Crystal record: Y8Ni4Al3Ga (I4/mmm)

Y8Ni4Al3Ga was built from Sc2NiGa (P4/mmm) by replacing Sc by Y, then replacing 75% of the Ga by Al in an ordered pattern.

We optimised the atoms and lattice with plane-wave r2SCAN in VASP, keeping the symmetry. We then ran BEEF-vdW (VASP) on the result. For comparison we relaxed it with PBEsol (VASP) and the machine-learned potential SevenNet-l3i5.

Computing times, on virtual CPUs of a shared AMD EPYC server
Method | k-points | One run
r2SCAN (VASP) | 5×5×5 | not given
PBEsol (VASP) | 5×5×5 | not given
BEEF-vdW (VASP) | 5×5×5 | not given
SevenNet-l3i5 | n/a | under 1 s on 1 CPU
PBEsol+DMFT (w2dynamics) | 6×6×6 | 29 min on 8 CPUs
One run is the wall time to compute the 16-atom cell from scratch, at fixed geometry with those k-points, plus any analysis of its bands, orbitals and charges, which differs between methods. DMFT's k-points and times are for primitive cells, which can have fewer atoms, and one run covers its bands and all the iterations of its loop.

The properties listed below are for a state with no moment on Ni. BEEF-vdW is a GGA with nonlocal correlation for dispersion forces, fitted with surface chemistry in mind. The density of states is a broadened average over interpolated bands, and can be 20% or more from the value at the Fermi level itself.

data_Y8Ni4Al3Ga
_symmetry_space_group_name_H-M 'I4/mmm'
_symmetry_Int_Tables_number 139
_cell_length_a 6.899
_cell_length_b 6.899
_cell_length_c 14.308
_cell_angle_alpha 90
_cell_angle_beta 90
_cell_angle_gamma 90
loop_
_atom_site_label
_atom_site_fract_x
_atom_site_fract_y
_atom_site_fract_z
Y1 0.248 0.248 0.1359
Ni1 0 0 0.2588
Ni2 0 0.5 0.25
Al1 0 0 0.5
Al2 0 0.5 0
Ga1 0 0 0

At 0 K, SevenNet-l3i5 finds it unstable, with imaginary vibration at the zone centre (down to 48i cm⁻¹).

Formation energy (eV/atom): r2SCAN gives −0.425, PBEsol gives −0.417, SevenNet-l3i5 gives −0.431
Volume per atom (Å³): r2SCAN gives 21.28, PBEsol gives 20.56, SevenNet-l3i5 gives 21.44
Density of states within 0.4 eV of E_F (states/eV per atom): r2SCAN gives 0.59, PBEsol gives 0.64, BEEF-vdW gives 0.66

It has no band gap in r2SCAN, and the states at the Fermi level are mainly Ni d and Y d. Dynamical mean-field theory (PBEsol+DMFT in w2dynamics; U = 8.5 eV and J = 0.93 eV on Ni d) describes the paramagnet at 600 K. Such results depend on U and J. The paramagnet is a Fermi liquid. It has a mass enhancement of 1.2 and no large unscreened d moment.